Relaxed structures: SrCuGe

One point defect at a time was put into SrCuGe: Ge-on-Cu antisite; Ge vacancy; Sr interstitial. The perfect cell has 24 atoms. Its lattice was held, and the atoms relaxed.

SrCuGe (P63/mmc), relaxed in r2SCAN:
{"group": "P6_3/mmc", "cell": {"a": 4.169, "c": 9.307}, "sites": [["Cu", "2c", "1/3", "2/3", 0.25], ["Ge", "2d", "1/3", "2/3", 0.75], ["Sr", "2a", 0, 0, 0]]}

SrCuGe (P63/mmc), relaxed in r2SCAN+SOC:
{"group": "P6_3/mmc", "cell": {"a": 4.165, "c": 9.322}, "sites": [["Cu", "2c", "1/3", "2/3", 0.25], ["Ge", "2d", "1/3", "2/3", 0.75], ["Sr", "2a", 0, 0, 0]]}

A neutral Ge-on-Cu antisite in SrCuGe (P63/mmc), 24-atom cell, relaxed in r2SCAN:
{"group": "P-6m2", "cell": {"a": 8.338, "c": 9.307}, "sites": [["Cu", "1f", "2/3", "1/3", 0.5], ["Cu", "3j", 0.502, 0.0039, 0], ["Cu", "3k", 0.1668, 0.3336, 0.5], ["Ge", "1a", 0, 0, 0], ["Ge", "1b", 0, 0, 0.5], ["Ge", "1e", "2/3", "1/3", 0], ["Ge", "3j", 0.1702, 0.3405, 0], ["Ge", "3k", 0.0001, 0.5, 0.5], ["Sr", "2h", "1/3", "2/3", 0.2558], ["Sr", "6n", 0.3356, 0.1678, 0.2563]]}

A neutral Ge-on-Cu antisite in SrCuGe (P63/mmc), 24-atom cell, relaxed in PBEsol:
{"group": "P-6m2", "cell": {"a": 8.289, "c": 9.155}, "sites": [["Cu", "1f", "2/3", "1/3", 0.5], ["Cu", "3j", 0.502, 0.004, 0], ["Cu", "3k", 0.1668, 0.3336, 0.5], ["Ge", "1a", 0, 0, 0], ["Ge", "1b", 0, 0, 0.5], ["Ge", "1e", "2/3", "1/3", 0], ["Ge", "3j", 0.1709, 0.3418, 0], ["Ge", "3k", 0.5, 0, 0.5], ["Sr", "2h", "1/3", "2/3", 0.2553], ["Sr", "6n", 0.3355, 0.1677, 0.2558]]}

A neutral Ge-on-Cu antisite in SrCuGe (P63/mmc), 24-atom cell, relaxed in r2SCAN+SOC:
{"group": "P-6m2", "cell": {"a": 8.331, "c": 9.322}, "sites": [["Cu", "1f", "2/3", "1/3", 0.5], ["Cu", "3j", 0.502, 0.0039, 0], ["Cu", "3k", 0.1668, 0.3336, 0.5], ["Ge", "1a", 0, 0, 0], ["Ge", "1b", 0, 0, 0.5], ["Ge", "1e", "2/3", "1/3", 0], ["Ge", "3j", 0.1703, 0.3406, 0], ["Ge", "3k", 0.0001, 0.5, 0.5], ["Sr", "2h", "1/3", "2/3", 0.2559], ["Sr", "6n", 0.3355, 0.1677, 0.2563]]}

A neutral Ge vacancy in SrCuGe (P63/mmc), 24-atom cell, relaxed in r2SCAN:
{"group": "P-6m2", "cell": {"a": 8.338, "c": 9.307}, "sites": [["Cu", "1a", 0, 0, 0], ["Cu", "1f", "2/3", "1/3", 0.5], ["Cu", "3j", 0.5002, 0.0005, 0], ["Cu", "3k", 0.1826, 0.3653, 0.5], ["Ge", "1e", "2/3", "1/3", 0], ["Ge", "3j", 0.1653, 0.3306, 0], ["Ge", "3k", 0.5048, 0.0095, 0.5], ["Sr", "2h", "1/3", "2/3", 0.2411], ["Sr", "6n", 0.3378, 0.1689, 0.2494]]}

A neutral Ge vacancy in SrCuGe (P63/mmc), 24-atom cell, relaxed in PBEsol:
{"group": "P-6m2", "cell": {"a": 8.289, "c": 9.155}, "sites": [["Cu", "1a", 0, 0, 0], ["Cu", "1f", "2/3", "1/3", 0.5], ["Cu", "3j", 0.5002, 0.0003, 0], ["Cu", "3k", 0.1791, 0.3581, 0.5], ["Ge", "1e", "2/3", "1/3", 0], ["Ge", "3j", 0.1654, 0.3308, 0], ["Ge", "3k", 0.5039, 0.0079, 0.5], ["Sr", "2h", "1/3", "2/3", 0.2428], ["Sr", "6n", 0.3368, 0.1684, 0.2503]]}

A neutral Ge vacancy in SrCuGe (P63/mmc), 24-atom cell, relaxed in r2SCAN+SOC:
{"group": "P-6m2", "cell": {"a": 8.331, "c": 9.322}, "sites": [["Cu", "1a", 0, 0, 0], ["Cu", "1f", "2/3", "1/3", 0.5], ["Cu", "3j", 0.5002, 0.0004, 0], ["Cu", "3k", 0.1819, 0.3638, 0.5], ["Ge", "1e", "2/3", "1/3", 0], ["Ge", "3j", 0.1654, 0.3308, 0], ["Ge", "3k", 0.5046, 0.0091, 0.5], ["Sr", "2h", "1/3", "2/3", 0.241], ["Sr", "6n", 0.3379, 0.169, 0.2487]]}

A neutral Sr interstitial in SrCuGe (P63/mmc), 24-atom cell, relaxed in r2SCAN:
{"group": "P3m1", "cell": {"a": 8.338, "c": 9.307}, "sites": [["Cu", "1a", 0, 0, 0.167], ["Cu", "1c", "2/3", "1/3", 0.7667], ["Cu", "3d", 0.0009, 0.5004, 0.2517], ["Cu", "3d", 0.1654, 0.3308, 0.7446], ["Ge", "1a", 0, 0, 0.7705], ["Ge", "1c", "2/3", "1/3", 0.2586], ["Ge", "3d", 0.006, 0.503, 0.7603], ["Ge", "3d", 0.1672, 0.3343, 0.2486], ["Sr", "1a", 0, 0, 0.4435], ["Sr", "1b", "1/3", "2/3", 0.0033], ["Sr", "1b", "1/3", "2/3", 0.5008], ["Sr", "3d", 0.3447, 0.1723, 0.0014], ["Sr", "3d", 0.3857, 0.1929, 0.5233]]}

A neutral Sr interstitial in SrCuGe (P63/mmc), 24-atom cell, relaxed in PBEsol:
{"group": "P3m1", "cell": {"a": 8.289, "c": 9.155}, "sites": [["Cu", "1a", 0, 0, 0.1665], ["Cu", "1c", "2/3", "1/3", 0.7661], ["Cu", "3d", 0.0013, 0.5007, 0.2504], ["Cu", "3d", 0.1648, 0.3296, 0.7427], ["Ge", "1a", 0, 0, 0.7794], ["Ge", "1c", "2/3", "1/3", 0.2552], ["Ge", "3d", 0.0068, 0.5034, 0.76], ["Ge", "3d", 0.1661, 0.3322, 0.2513], ["Sr", "1a", 0, 0, 0.4512], ["Sr", "1b", "1/3", "2/3", 0.0043], ["Sr", "1b", "1/3", "2/3", 0.5003], ["Sr", "3d", 0.3459, 0.1729, 0.0017], ["Sr", "3d", 0.3874, 0.1937, 0.5196]]}

A neutral Sr interstitial in SrCuGe (P63/mmc), 24-atom cell, relaxed in r2SCAN+SOC:
{"group": "P3m1", "cell": {"a": 8.331, "c": 9.322}, "sites": [["Cu", "1a", 0, 0, 0.1677], ["Cu", "1c", "2/3", "1/3", 0.7667], ["Cu", "3d", 0.001, 0.5005, 0.2516], ["Cu", "3d", 0.1654, 0.3307, 0.7443], ["Ge", "1a", 0, 0, 0.7702], ["Ge", "1c", "2/3", "1/3", 0.2589], ["Ge", "3d", 0.0061, 0.5031, 0.7604], ["Ge", "3d", 0.1671, 0.3341, 0.2484], ["Sr", "1a", 0, 0, 0.4437], ["Sr", "1b", "1/3", "2/3", 0.0035], ["Sr", "1b", "1/3", "2/3", 0.5006], ["Sr", "3d", 0.3444, 0.1722, 0.0015], ["Sr", "3d", 0.3858, 0.1929, 0.5233]]}
